Relaxed structures: Ag3Cu3AlSn

Biaxial strain was applied to Ag3Cu3AlSn in the (001) plane. Positive strain is tensile. Indices refer to the conventional cell of the ordered crystal (Pm). The atoms and the rest of the lattice relaxed, so that the only stress is the imposed one.

Ag3Cu3AlSn (Pm), relaxed in PBE:
{"group": "Pm", "cell": {"a": 4.874, "b": 4.453, "c": 5.928, "beta": 90.54}, "sites": [["Ag", "1a", 0.3323, 0, 0.4875], ["Ag", "1a", 0.8149, 0, 0.7448], ["Ag", "1b", 0.1775, 0.5, 0.7463], ["Al", "1b", 0.6839, 0.5, 0.4694], ["Cu", "1a", 0.8375, 0, 0.2529], ["Cu", "1b", 0.1396, 0.5, 0.2496], ["Cu", "1b", 0.6795, 0.5, 0.03], ["Sn", "1a", 0.3348, 0, 0.0194]]}

Ag3Cu3AlSn (Pm), +1.2% biaxial strain in the (001) plane, relaxed in r2SCAN:
{"group": "Pm", "cell": {"a": 4.858, "b": 4.465, "c": 5.769, "beta": 90.87}, "sites": [["Ag", "1a", 0.3312, 0, 0.4919], ["Ag", "1a", 0.8177, 0, 0.7461], ["Ag", "1b", 0.1739, 0.5, 0.7472], ["Al", "1b", 0.6835, 0.5, 0.4698], ["Cu", "1a", 0.8391, 0, 0.2517], ["Cu", "1b", 0.1389, 0.5, 0.2476], ["Cu", "1b", 0.6771, 0.5, 0.0254], ["Sn", "1a", 0.3386, 0, 0.0204]]}

Ag3Cu3AlSn (Pm), +1.2% biaxial strain in the (001) plane, relaxed in PBE:
{"group": "Pm", "cell": {"a": 4.928, "b": 4.506, "c": 5.829, "beta": 90.71}, "sites": [["Ag", "1a", 0.3331, 0, 0.4908], ["Ag", "1a", 0.8184, 0, 0.7448], ["Ag", "1b", 0.1733, 0.5, 0.7469], ["Al", "1b", 0.6811, 0.5, 0.4714], ["Cu", "1a", 0.8388, 0, 0.253], ["Cu", "1b", 0.1366, 0.5, 0.2498], ["Cu", "1b", 0.6802, 0.5, 0.0251], ["Sn", "1a", 0.3385, 0, 0.0183]]}

Ag3Cu3AlSn (Pm), +2.4% biaxial strain in the (001) plane, relaxed in r2SCAN:
{"group": "Pm", "cell": {"a": 4.916, "b": 4.518, "c": 5.695, "beta": 90.95}, "sites": [["Ag", "1a", 0.3316, 0, 0.4948], ["Ag", "1a", 0.8203, 0, 0.7457], ["Ag", "1b", 0.1706, 0.5, 0.7477], ["Al", "1b", 0.6813, 0.5, 0.4712], ["Cu", "1a", 0.8402, 0, 0.252], ["Cu", "1b", 0.136, 0.5, 0.2478], ["Cu", "1b", 0.6783, 0.5, 0.021], ["Sn", "1a", 0.3416, 0, 0.0197]]}

Ag3Cu3AlSn (Pm), +2.4% biaxial strain in the (001) plane, relaxed in PBE:
{"group": "Pm", "cell": {"a": 4.987, "b": 4.559, "c": 5.754, "beta": 90.85}, "sites": [["Ag", "1a", 0.3335, 0, 0.4935], ["Ag", "1a", 0.8211, 0, 0.7445], ["Ag", "1b", 0.1707, 0.5, 0.7474], ["Al", "1b", 0.6788, 0.5, 0.4728], ["Cu", "1a", 0.8397, 0, 0.253], ["Cu", "1b", 0.1333, 0.5, 0.2503], ["Cu", "1b", 0.6815, 0.5, 0.0208], ["Sn", "1a", 0.3414, 0, 0.0176]]}

Ag3Cu3AlSn (Pm), +3.6% biaxial strain in the (001) plane, relaxed in r2SCAN:
{"group": "Pm", "cell": {"a": 4.973, "b": 4.571, "c": 5.632, "beta": 91.11}, "sites": [["Ag", "1a", 0.3317, 0, 0.4976], ["Ag", "1a", 0.8228, 0, 0.7453], ["Ag", "1b", 0.1685, 0.5, 0.7482], ["Al", "1b", 0.6796, 0.5, 0.4724], ["Cu", "1a", 0.8408, 0, 0.2522], ["Cu", "1b", 0.1323, 0.5, 0.2482], ["Cu", "1b", 0.68, 0.5, 0.0166], ["Sn", "1a", 0.3442, 0, 0.0194]]}

Ag3Cu3AlSn (Pm), +3.6% biaxial strain in the (001) plane, relaxed in PBE:
{"group": "Pm", "cell": {"a": 5.045, "b": 4.613, "c": 5.694, "beta": 91.0}, "sites": [["Ag", "1a", 0.3337, 0, 0.4959], ["Ag", "1a", 0.8232, 0, 0.7445], ["Ag", "1b", 0.1684, 0.5, 0.7479], ["Al", "1b", 0.6782, 0.5, 0.4743], ["Cu", "1a", 0.8401, 0, 0.2528], ["Cu", "1b", 0.13, 0.5, 0.2503], ["Cu", "1b", 0.6829, 0.5, 0.0173], ["Sn", "1a", 0.3436, 0, 0.017]]}

Ag3Cu3AlSn (Pm), +3.6% biaxial strain in the (001) plane, other dimensions held, relaxed in r2SCAN:
{"group": "Pm", "cell": {"a": 4.973, "b": 4.571, "c": 5.873, "beta": 90.69}, "sites": [["Ag", "1a", 0.3319, 0, 0.4922], ["Ag", "1a", 0.818, 0, 0.7434], ["Ag", "1b", 0.1708, 0.5, 0.7459], ["Al", "1b", 0.6858, 0.5, 0.4686], ["Cu", "1a", 0.8403, 0, 0.2512], ["Cu", "1b", 0.1353, 0.5, 0.2471], ["Cu", "1b", 0.6776, 0.5, 0.031], ["Sn", "1a", 0.3403, 0, 0.0205]]}

Ag3Cu3AlSn (Pm), +3.6% biaxial strain in the (001) plane, other dimensions held, relaxed in PBE:
{"group": "Pm", "cell": {"a": 5.045, "b": 4.613, "c": 5.933, "beta": 90.51}, "sites": [["Ag", "1a", 0.3338, 0, 0.4908], ["Ag", "1a", 0.8187, 0, 0.7419], ["Ag", "1b", 0.1702, 0.5, 0.7458], ["Al", "1b", 0.6815, 0.5, 0.47], ["Cu", "1a", 0.8398, 0, 0.2529], ["Cu", "1b", 0.1326, 0.5, 0.2509], ["Cu", "1b", 0.6832, 0.5, 0.0297], ["Sn", "1a", 0.34, 0, 0.0179]]}
